Relaxed structures: BaCaTi2O6

In BaCaTi2O6, every Ti atom was replaced by Zr, Sn or Hf. Each began in the structure of BaCaTi2O6, and the atoms and the lattice relaxed within its symmetry.

BaCaZr2O6 (I-42m), unstable to distortion according to a learned potential, relaxed in PBEsol (VASP):
{"group": "I-42m", "cell": {"a": 5.743, "c": 8.367}, "sites": [["Ba", "2b", 0, 0, 0.5], ["Ca", "2a", 0, 0, 0], ["O", "4c", 0, 0.5, 0], ["O", "8i", 0.1908, 0.1908, 0.7735], ["Zr", "4d", 0, 0.5, 0.25]]}

BaCaHf2O6 (I-42m), unstable to distortion according to a learned potential, relaxed in PBEsol (VASP):
{"group": "I-42m", "cell": {"a": 5.71, "c": 8.284}, "sites": [["Ba", "2b", 0, 0, 0.5], ["Ca", "2a", 0, 0, 0], ["Hf", "4d", 0, 0.5, 0.25], ["O", "4c", 0, 0.5, 0], ["O", "8i", 0.1952, 0.1952, 0.7718]]}

BaCaZr2O6 (I-42m), held on the lattice of BaCaTi2O6, relaxed in PBEsol (VASP):
{"group": "I-42m", "cell": {"a": 5.506, "c": 7.887}, "sites": [["Ba", "2b", 0, 0, 0.5], ["Ca", "2a", 0, 0, 0], ["O", "4c", 0, 0.5, 0], ["O", "8i", 0.1832, 0.1832, 0.7767], ["Zr", "4d", 0, 0.5, 0.25]]}
